Computed properties of Co3V4Sn4 (P3m1)

Co3V4Sn4 was derived from Co3Ni4Ge4 (P3m1; itself made from Ni7Ge4 by substitution) by replacing Ge by Sn, then replacing Ni by V.

The geometry is from PBEsol (our DFT code, 420 eV cutoff) under symmetry constraints. Values from the machine-learned potential SevenNet-0 follow a separate relaxation.

Computing times, on virtual CPUs of a shared Intel Xeon (Granite Rapids) server
Method | k-points | One run
PBEsol (our DFT code) | 9×9×3 | 95 s on 8 CPUs
SevenNet-0 | n/a | under 1 s on 1 CPU
One run is the wall time to compute the 11-atom cell from scratch, at fixed geometry with those k-points, plus any analysis of its bands, orbitals and charges, which differs between methods.

The spins were started parallel, and another order may lie lower.

The crystal is trigonal, P3m1 (No. 156), with a = 4.280 Å, c = 10.565 Å. Its sites are Co 1a (0, 0, 0.8765), 1c (2/3, 1/3, 0.5556), 1b (1/3, 2/3, 0.2239); V 1a (0, 0, 0.3646), 1a (0, 0, 0.1258), 1a (0, 0, 0.6275), 1b (1/3, 2/3, 0.7213); Sn 1c (2/3, 1/3, 0.2441), 1c (2/3, 1/3, 0.8000), 1b (1/3, 2/3, 0.9868), 1b (1/3, 2/3, 0.4736).

At 0 K, SevenNet-0 finds a vibration that is very soft or unstable.

Property | Method and value
Formation energy (eV/atom) | SevenNet-0 gives −0.024
Volume per atom (Å³) | SevenNet-0 gives 15.84

PBEsol in the program GPAW has no result, as it didn't converge within the allowed steps.